Crystal record: SnGe3C6 (I-4m2)

SnGe3C6 was modelled from SnGe3Si6 (I-4m2; itself made from Si by substitution) by replacing Si by C.

Method
The geometry is from r2SCAN (500 eV cutoff) under symmetry constraints. Values from the machine-learned potential MACE-MPA-0 follow a separate relaxation.

Computing times, on virtual CPUs of a shared AMD EPYC server
Method | k-points | One run
r2SCAN | 9×9×9 | 1.7 min on 1 CPU
r2SCAN+rVV10+SOC | 9×9×9 | 86 s on 2 CPUs
HSE06 | 9×9×9 | 98 s on 8 CPUs
MACE-MPA-0 | n/a | under 1 s on 1 CPU
One run is the wall time to compute the 10-atom cell from scratch, at fixed geometry with those k-points, plus any analysis of its bands, orbitals and charges, which differs between methods.

A machine-learned potential finds that this structure, once disturbed, distorts and gains at least 125 meV per atom. r2SCAN: This metal's phonons change too much with the k-mesh or smearing to give. The formation energy's elemental references include diamond-cubic C. The density of states is a broadened average over interpolated bands, and can be 20% or more from the value at the Fermi level itself.

Properties
Method | Formation energy (eV/atom) | Volume per atom (Å³) | Density of states at E_F (states/eV per atom)
r2SCAN | 0.864 | 11.47 | 0.06
MACE-MPA-0 | 0.802 | 11.53 | n/a

It has no band gap in r2SCAN, and the states at the Fermi level are mainly C p and C s. The tight-binding model GFN1-xTB disagrees on the band gap, giving 0.38 eV.

Stability
At 0 K, r2SCAN finds it unstable, with imaginary vibration at the zone centre (down to 84i cm⁻¹), though the hybrid HSE06 in a DFT program finds no imaginary vibration at the zone centre. In r2SCAN it is unstable against its elements.

Structure
Tetragonal, I-4m2 (No. 119), with a = 3.164 Å, c = 22.906 Å
C 4f (1/2, 0, 0.0617), 4e (0, 0, 0.0989), 4e (0, 0, 0.3006)
Ge 4f (0, 1/2, 0.1492), 2d (1/2, 0, 1/4)
Sn 2b (0, 0, 1/2)